Relaxed structures: TiO2

The outermost plane of O on both faces of a (100) film of TiO2 was replaced by S or Se. The film has 18 atoms in its cell. They relaxed, at the in-plane lattice that an earlier step gave it.

A (100) film of TiO2, about 14 Å thick, relaxed in PBEsol (VASP):
18
Lattice="4.5939 0 0 0 2.943 0 0 0 26.282" pbc="T T F"
O 2.948 1.472 6.432
Ti 2.456 0 7.416
O 1.267 1.472 8.206
O 3.659 0 8.796
Ti 0.117 1.472 9.657
O 0.922 0 10.557
O 3.208 1.472 11.097
Ti 2.399 0 12.004
O 1.4 1.472 12.879
O 3.696 0 13.403
Ti 0.102 1.472 14.278
O 0.911 0 15.185
O 3.219 1.472 15.725
Ti 2.414 0 16.625
O 1.362 1.472 17.486
O 3.564 0 18.076
Ti 0.159 1.472 18.866
O 0.651 0 19.85

A (100) film of TiO2, about 14 Å thick, with S for the outermost O, relaxed in PBEsol (VASP):
18
Lattice="4.5939 0 0 0 2.943 0 0 0 26.4197" pbc="T T F"
S 3.119 1.472 5.945
Ti 2.342 0 7.559
O 1.283 1.472 8.262
O 3.661 0 8.873
Ti 0.051 1.472 9.755
O 0.942 0 10.614
O 3.232 1.472 11.173
Ti 2.353 0 12.07
O 1.393 1.472 12.939
O 3.69 0 13.481
Ti 0.056 1.472 14.35
O 0.935 0 15.247
O 3.239 1.472 15.806
Ti 2.348 0 16.664
O 1.364 1.472 17.547
O 3.58 0 18.157
Ti 0.045 1.472 18.861
S 0.822 0 20.474

A (100) film of TiO2, about 14 Å thick, with Se for the outermost O, relaxed in PBEsol (VASP):
18
Lattice="4.5939 0 0 0 2.943 0 0 0 26.4197" pbc="T T F"
Se 3.199 1.472 5.756
Ti 2.318 0 7.572
O 1.295 1.472 8.248
O 3.659 0 8.838
Ti 0.021 1.472 9.783
O 0.943 0 10.596
O 3.236 1.472 11.161
Ti 2.332 0 12.076
O 1.373 1.472 12.933
O 3.67 0 13.486
Ti 0.035 1.472 14.344
O 0.939 0 15.258
O 3.24 1.472 15.824
Ti 2.318 0 16.637
O 1.362 1.472 17.582
O 3.592 0 18.171
Ti 0.021 1.472 18.848
Se 0.902 0 20.664
